Relaxed structures: Zr2TiS4Se2

Sheets with different numbers of (001) layers were taken from layered Zr2TiS4Se2, stacked as in the bulk. Indices refer to the conventional cell of the ordered crystal (Cm). Each sheet stands free in vacuum, and its atoms and in-plane lattice relaxed.

Zr2TiS4Se2 (Cm), relaxed in rVV10:
{"group": "Cm", "cell": {"a": 19.031, "b": 3.67, "c": 5.916, "beta": 90.26}, "sites": [["S", "2a", 0.0502, 0.5, 0.2355], ["S", "2a", 0.2227, 0, 0.2577], ["S", "2a", 0.2774, 0.5, 0.76], ["S", "2a", 0.3947, 0.5, 0.2458], ["Se", "2a", 0.107, 0, 0.7344], ["Se", "2a", 0.4477, 0, 0.7361], ["Ti", "2a", 0.4996, 0.5, 0.0101], ["Zr", "2a", 0.166, 0.5, 0.0144], ["Zr", "2a", 0.3346, 0, 0.0061]]}

A sheet of Zr2TiS4Se2 (Cm), 1 layer, relaxed in rVV10:
9
Lattice="9.7019 -0.0003 0 -0.6957 3.6025 0 0 0 16.0972" pbc="T T F"
Se 0.632 1.954 6.495
Se 6.994 3.217 6.505
S 4.169 0.794 6.661
Ti -0.011 0.077 8.122
Zr 2.748 2.389 8.106
Zr 6.255 1.193 8.173
S 1.971 0.38 9.514
S 8.425 1.612 9.468
S 4.844 2.794 9.603

A sheet of Zr2TiS4Se2 (Cm), 1 layer, relaxed in r2SCAN+D3(BJ) (doubtful):
9
Lattice="9.6167 0.0008 0 -0.6892 3.5741 0 0 0 16.0972" pbc="T T F"
Se 0.617 1.972 6.528
Se 6.93 3.19 6.532
S 4.13 0.796 6.678
Ti 0.002 0.002 8.107
Zr 2.721 2.378 8.106
Zr 6.2 1.195 8.169
S 8.357 1.611 9.443
S 1.951 0.376 9.498
S 4.802 2.779 9.587

A sheet of Zr2TiS4Se2 (Cm), 2 layers, relaxed in rVV10:
18
Lattice="9.6955 0.0028 0 -0.6941 3.602 0 0 0 22.0129" pbc="T T F"
Se 0.632 1.966 6.489
Se 6.994 3.225 6.49
S 4.162 0.802 6.65
Ti -0.004 0.069 8.114
Zr 2.748 2.399 8.098
Zr 6.251 1.202 8.153
S 1.972 0.389 9.512
S 8.419 1.622 9.457
S 4.845 2.804 9.59
Se 0.645 2.018 12.431
Se 7.019 3.214 12.43
S 4.186 0.81 12.58
Zr 2.772 2.405 14.034
Zr 6.273 1.214 14.093
Ti -0.65 3.531 14.052
S 1.999 0.379 15.444
S 8.438 1.631 15.397
S 4.867 2.807 15.527

A sheet of Zr2TiS4Se2 (Cm), 2 layers, relaxed in r2SCAN+D3(BJ) (doubtful):
18
Lattice="9.607 0.0008 0 -0.6885 3.5703 0 0 0 22.0129" pbc="T T F"
Se 0.617 1.969 6.524
Se 6.928 3.191 6.522
S 4.124 0.797 6.669
Ti 0.004 0.016 8.106
Zr 2.72 2.378 8.101
Zr 6.194 1.196 8.154
S 8.348 1.611 9.438
S 1.952 0.38 9.497
S 4.799 2.779 9.575
Se 0.64 1.973 12.459
Se 6.953 3.189 12.453
S 4.148 0.797 12.595
Ti 0.029 0.001 14.032
Zr 2.746 2.378 14.03
Zr 6.22 1.196 14.084
S 1.977 0.378 15.425
S 8.37 1.611 15.369
S 4.824 2.778 15.506
